Computed properties of SbGaO2Se (P4mm)

SbGaO2Se was built from BiGaO2S (P4mm) by replacing Bi by Sb, then replacing S by Se.

HSE06: hybrid DFT (VASP), gave the structure
r2SCAN: meta-GGA DFT (VASP), relaxed for itself
MACE-MPA-0: machine-learned potential, relaxed for itself

Computing times, on virtual CPUs of a shared AMD EPYC server
Method | k-points | One run
HSE06 (VASP) | 4×4×3 | 6 min on 4 CPUs
r2SCAN (VASP) | 6×6×4 | 94 s on 1 CPU
MS2 (VASP) | 6×6×4 | 83 s on 1 CPU
rMGGAC (VASP) | 6×6×4 | 18 min on 1 CPU
r2SCAN0 (VASP) | 4×4×2 | 1.9 min on 4 CPUs
HSE06+BSE (VASP) | 10×10×7 | 64 min on 16 CPUs
MACE-MPA-0 | n/a | under 1 s on 1 CPU
One run is the wall time to compute the 5-atom cell from scratch, at fixed geometry with those k-points, plus any analysis of its bands, orbitals and charges, which differs between methods. Semilocal runs correct the energies, forces and stresses of HSE06 (VASP) for a coarse k-mesh, and a single run's time leaves them out. The time of a method with +BSE in its name includes its semilocal bands and screening, but not the run whose gap it borrows.

Spin-orbit coupling is left out of the properties listed below, though the crystal holds Sb. Optical values are for the mean permittivity over polarisations, from direct transitions, broadened by 0.1 eV or more, and lack excitons, local fields and phonons. They have a k-mesh of their own (16×16×10), which can leave them a few per cent off. For HSE06 they come from its own bands, often on a coarser mesh. The onset of absorption is not the band gap. In tests on known crystals, it was typically 23% too low in PBEsol and 8% too low in r2SCAN, but 9% too high with the hybrid HSE06. In tests on transparent crystals, the index at 589 nm was typically 11% too high in PBEsol and 6% too high in r2SCAN, and 3 or 4% off with the hybrid HSE06. The HSE06 k-mesh is coarse, which can put its gap about 0.05 eV off. A review of the runs doubts the band gap from rMGGAC (VASP), as the run may have ended in a false, metastable or unconverged electronic or spin state.

Property | Method and value
Band gap (eV) | HSE06 gives 1.59, r2SCAN gives 1.05
Formation energy (eV/atom) | HSE06 gives −1.131, r2SCAN gives −1.228, MACE-MPA-0 gives −1.238
Volume per atom (Å³) | HSE06 gives 16.37, r2SCAN gives 16.49, MACE-MPA-0 gives 17.03
Onset of strong absorption (10 per μm), in eV | HSE06 gives 2.97, r2SCAN gives 2.51
Reflectance at 589 nm (%) | HSE06 gives 24.3, r2SCAN gives 30.6
Refractive index at 589 nm | HSE06 gives 2.94, r2SCAN gives 3.47

In HSE06 the gap is indirect; the valence edge is mainly Sb s, O p and Se p. r2SCAN0 typically makes a semiconductor's gap 0.7 eV too wide. The hybrid r2SCAN0 in the program VASP disagrees on the band gap, giving 2.48 eV. PBEsol+D3(BJ) in the program GPAW disagrees on the band gap, giving 0.41 eV.

At 0 K, PBEsol in the program VASP finds no imaginary vibration at the zone centre, though MACE-MPA-0 finds almost no stiffness against one strain.

Tetragonal, P4mm (No. 99), with a = 3.750 Å, c = 5.822 Å
O 2c (0, 1/2, 0.243)
Se 1b (1/2, 1/2, 0.770)
Ga 1b (1/2, 1/2, 0.369)
Sb 1a (0, 0, 0.023)